Relaxed structures: HfCuSn

In HfCuSn, every Sn atom was replaced by Al or Cd. Each began in the structure of HfCuSn, and the atoms and the lattice relaxed within its symmetry.

HfCuSn (P4/nmm), relaxed in AM05 (VASP):
{"group": "P4/nmm", "origin": 2, "cell": {"a": 3.965, "c": 6.949}, "sites": [["Cu", "2a", 0.25, 0.75, 0], ["Hf", "2c", 0.25, 0.25, 0.6525], ["Sn", "2c", 0.25, 0.25, 0.2404]]}

HfCuSn (P4/nmm), relaxed in optPBE-vdW (VASP):
{"group": "P4/nmm", "origin": 2, "cell": {"a": 4.018, "c": 7.115}, "sites": [["Cu", "2a", 0.25, 0.75, 0], ["Hf", "2c", 0.25, 0.25, 0.6488], ["Sn", "2c", 0.25, 0.25, 0.2424]]}

HfCuSn (P4/nmm), relaxed in r2SCAN+SOC (our DFT code):
{"group": "P4/nmm", "origin": 2, "cell": {"a": 3.986, "c": 7.012}, "sites": [["Cu", "2a", 0.25, 0.75, 0], ["Hf", "2c", 0.25, 0.25, 0.6509], ["Sn", "2c", 0.25, 0.25, 0.2397]]}

HfCuSn (P4/nmm), relaxed in HSE06 (our DFT code):
{"group": "P4/nmm", "origin": 2, "cell": {"a": 3.968, "c": 7.164}, "sites": [["Cu", "2a", 0.25, 0.75, 0], ["Hf", "2c", 0.25, 0.25, 0.6434], ["Sn", "2c", 0.25, 0.25, 0.239]]}

HfCuAl (P4/nmm), relaxed in PBEsol (our DFT code):
{"group": "P4/nmm", "origin": 2, "cell": {"a": 3.905, "c": 6.419}, "sites": [["Al", "2c", 0.25, 0.25, 0.2331], ["Cu", "2a", 0.25, 0.75, 0], ["Hf", "2c", 0.25, 0.25, 0.6712]]}

HfCuAl (P4/nmm), relaxed in AM05 (VASP):
{"group": "P4/nmm", "origin": 2, "cell": {"a": 3.896, "c": 6.442}, "sites": [["Al", "2c", 0.25, 0.25, 0.233], ["Cu", "2a", 0.25, 0.75, 0], ["Hf", "2c", 0.25, 0.25, 0.6693]]}

HfCuAl (P4/nmm), relaxed in optPBE-vdW (VASP):
{"group": "P4/nmm", "origin": 2, "cell": {"a": 3.952, "c": 6.521}, "sites": [["Al", "2c", 0.25, 0.25, 0.2355], ["Cu", "2a", 0.25, 0.75, 0], ["Hf", "2c", 0.25, 0.25, 0.669]]}

HfCuAl (P4/nmm), relaxed in r2SCAN+SOC (our DFT code):
{"group": "P4/nmm", "origin": 2, "cell": {"a": 3.896, "c": 6.527}, "sites": [["Al", "2c", 0.25, 0.25, 0.2317], ["Cu", "2a", 0.25, 0.75, 0], ["Hf", "2c", 0.25, 0.25, 0.6671]]}

HfCuAl (P4/nmm), relaxed in HSE06 (our DFT code):
{"group": "P4/nmm", "origin": 2, "cell": {"a": 3.961, "c": 6.451}, "sites": [["Al", "2c", 0.25, 0.25, 0.2333], ["Cu", "2a", 0.25, 0.75, 0], ["Hf", "2c", 0.25, 0.25, 0.6753]]}

HfCuCd (P4/nmm), unstable to distortion according to a learned potential, relaxed in PBEsol (our DFT code):
{"group": "P4/nmm", "origin": 2, "cell": {"a": 4.141, "c": 6.351}, "sites": [["Cd", "2c", 0.25, 0.25, 0.2513], ["Cu", "2a", 0.25, 0.75, 0], ["Hf", "2c", 0.25, 0.25, 0.7028]]}

HfCuCd (P4/nmm), unstable to distortion according to a learned potential, relaxed in AM05 (VASP):
{"group": "P4/nmm", "origin": 2, "cell": {"a": 4.136, "c": 6.36}, "sites": [["Cd", "2c", 0.25, 0.25, 0.252], ["Cu", "2a", 0.25, 0.75, 0], ["Hf", "2c", 0.25, 0.25, 0.7021]]}

HfCuCd (P4/nmm), unstable to distortion according to a learned potential, relaxed in optPBE-vdW (VASP):
{"group": "P4/nmm", "origin": 2, "cell": {"a": 4.219, "c": 6.471}, "sites": [["Cd", "2c", 0.25, 0.25, 0.259], ["Cu", "2a", 0.25, 0.75, 0], ["Hf", "2c", 0.25, 0.25, 0.7076]]}

HfCuCd (P4/nmm), unstable to distortion according to a learned potential, relaxed in r2SCAN+SOC (our DFT code):
{"group": "P4/nmm", "origin": 2, "cell": {"a": 4.175, "c": 6.376}, "sites": [["Cd", "2c", 0.25, 0.25, 0.2506], ["Cu", "2a", 0.25, 0.75, 0], ["Hf", "2c", 0.25, 0.25, 0.7049]]}

HfCuCd (P4/nmm), unstable to distortion according to a learned potential, relaxed in HSE06 (our DFT code):
{"group": "P4/nmm", "origin": 2, "cell": {"a": 4.198, "c": 6.42}, "sites": [["Cd", "2c", 0.25, 0.25, 0.2468], ["Cu", "2a", 0.25, 0.75, 0], ["Hf", "2c", 0.25, 0.25, 0.6972]]}

HfCuAl (P4/nmm), held on the lattice of HfCuSn, relaxed in r2SCAN (our DFT code):
{"group": "P4/nmm", "origin": 2, "cell": {"a": 3.989, "c": 7.013}, "sites": [["Al", "2c", 0.25, 0.25, 0.2287], ["Cu", "2a", 0.25, 0.75, 0], ["Hf", "2c", 0.25, 0.25, 0.6577]]}

HfCuAl (P4/nmm), held on the lattice of HfCuSn, relaxed in PBEsol (our DFT code):
{"group": "P4/nmm", "origin": 2, "cell": {"a": 3.972, "c": 6.928}, "sites": [["Al", "2c", 0.25, 0.25, 0.2307], ["Cu", "2a", 0.25, 0.75, 0], ["Hf", "2c", 0.25, 0.25, 0.6606]]}

HfCuAl (P4/nmm), held on the lattice of HfCuSn, relaxed in AM05 (VASP):
{"group": "P4/nmm", "origin": 2, "cell": {"a": 3.966, "c": 6.947}, "sites": [["Al", "2c", 0.25, 0.25, 0.2301], ["Cu", "2a", 0.25, 0.75, 0], ["Hf", "2c", 0.25, 0.25, 0.6557]]}

HfCuAl (P4/nmm), held on the lattice of HfCuSn, relaxed in optPBE-vdW (VASP):
{"group": "P4/nmm", "origin": 2, "cell": {"a": 4.018, "c": 7.115}, "sites": [["Al", "2c", 0.25, 0.25, 0.231], ["Cu", "2a", 0.25, 0.75, 0], ["Hf", "2c", 0.25, 0.25, 0.6435]]}

HfCuAl (P4/nmm), held on the lattice of HfCuSn, relaxed in r2SCAN+SOC (our DFT code):
{"group": "P4/nmm", "origin": 2, "cell": {"a": 3.987, "c": 7.011}, "sites": [["Al", "2c", 0.25, 0.25, 0.2289], ["Cu", "2a", 0.25, 0.75, 0], ["Hf", "2c", 0.25, 0.25, 0.6576]]}

HfCuAl (P4/nmm), held on the lattice of HfCuSn, relaxed in HSE06 (our DFT code):
{"group": "P4/nmm", "origin": 2, "cell": {"a": 3.968, "c": 7.164}, "sites": [["Al", "2c", 0.25, 0.25, 0.2297], ["Cu", "2a", 0.25, 0.75, 0], ["Hf", "2c", 0.25, 0.25, 0.6385]]}
